Li2IrBr6 (P-31m)

The starting structure is a calculated one, made by putting other elements into a structure from the Materials Project or the Crystallography Open Database and relaxing it with the learned potential PET-OMat.

Our DFT code relaxed the cell in r2SCAN+D3(BJ), with our DFT code's soft PAW datasets, plane waves to 500 eV, Gaussian smearing of 0.1 eV. A copy was also relaxed with rVV10 (our DFT code).

Computing times, on virtual CPUs of a shared AMD EPYC server
Method | k-points | One run
r2SCAN+D3(BJ) (our DFT code) | 6×6×5 | 53 s on 1 CPU
rVV10 (our DFT code) | 6×6×5 | 40 s on 1 CPU
LAK (VASP) | 6×6×5 | not given
SCAN+rVV10 (VASP) | 6×6×5 | not given
HSE06+D3(BJ) (our DFT code) | 6×6×5 | 58 s on 8 CPUs
One run is the wall time to compute the 9-atom cell from scratch, at fixed geometry with those k-points, plus any analysis of its bands, orbitals and charges, which differs between methods.

r2SCAN+D3(BJ) tends to overstate a metal's moments. r2SCAN+D3(BJ) often misses the gap of magnetic compounds like this one. The formation energy's elemental references include the Br2 molecule. Bulk Li2IrBr6 was computed with parallel spins. At its relaxed geometry under rVV10, the lower of two antiparallel starts ends within 15 meV per magnetic atom, so the true order is left open. That test may not hold for r2SCAN+D3(BJ), which finds much larger moments.

The crystal is trigonal (P-31m). Its primitive cell in POSCAR format:
Li2IrBr6
1.0
6.5032 0 0
-3.2516 5.632 0
0 0 6.0503
Li Br Ir
2 6 1
Direct
0.3333 0.6667 0
0.6667 0.3333 0
0.3116 0 0.2373
0.6884 0 0.7627
0 0.3116 0.2373
0 0.6884 0.7627
0.6884 0.6884 0.2373
0.3116 0.3116 0.7627
0 0 0

At 0 K, rVV10 finds no imaginary vibration at the zone centre.

Formation energy (eV/atom): r2SCAN+D3(BJ) gives −1.128, rVV10 gives −1.095
Spin moment per atom (μB): r2SCAN+D3(BJ) gives 0.11, rVV10 gives 0.08
Volume per atom (Å³): r2SCAN+D3(BJ) gives 24.62, rVV10 gives 24.90
Bulk modulus (GPa): r2SCAN+D3(BJ) gives 18, rVV10 gives 20

It has no band gap in r2SCAN+D3(BJ), and the states at the Fermi level are mainly Br p and Ir d. Local-orbital vdW-DF2 in the program SIESTA disagrees on the volume per atom, giving 27.04 Å³.